Orthorhombic Hf3TiSi4 from first principles

This crystal was modelled from Hf3TiC4 (Cmmm; itself made from HfC by substitution) by replacing C by Si.

How was it computed?
The geometry is from PBEsol (Quantum ESPRESSO, 45 Ry cutoff) under symmetry constraints. Values from the machine-learned potential MACE-MPA-0 follow a separate relaxation.

Computing times, on virtual CPUs of a shared server
Method | k-points | One run
PBEsol (Quantum ESPRESSO) | 7×7×12 | 2.4 min on 8 CPUs
r2SCAN (VASP) | 7×7×12 | not given
MACE-MPA-0 | n/a | under 1 s on 1 CPU
One run is the wall time to compute the 8-atom cell from scratch, at fixed geometry with those k-points, plus any analysis of its bands, orbitals and charges, which differs between methods.

The density of states is a broadened average over interpolated bands, and can be 20% or more from the value at the Fermi level itself.

What does the calculation predict?
Property | PBEsol | MACE-MPA-0
Formation energy (eV/atom) | −0.561 | −0.524
Volume per atom (Å³) | 17.97 | 18.25
Bulk modulus (GPa) | n/a | 109
Density of states at E_F (states/eV per atom) | 0.28 | n/a

It has no band gap in PBEsol, and the states at the Fermi level are mainly Si p, Hf d and Ti d.

What is known of its stability?
At 0 K, MACE-MPA-0 finds no imaginary vibration in a supercell of 64 atoms.

Where are the atoms?
data_Hf3TiSi4
_symmetry_space_group_name_H-M 'Cmmm'
_symmetry_Int_Tables_number 65
_cell_length_a 7.371
_cell_length_b 10.477
_cell_length_c 3.724
_cell_angle_alpha 90
_cell_angle_beta 90
_cell_angle_gamma 90
loop_
_atom_site_label
_atom_site_fract_x
_atom_site_fract_y
_atom_site_fract_z
Si1 0.2393 0 0
Si2 0 0.2446 0.5
Ti1 0 0 0.5
Hf1 0.25 0.25 0
Hf2 0 0.5 0.5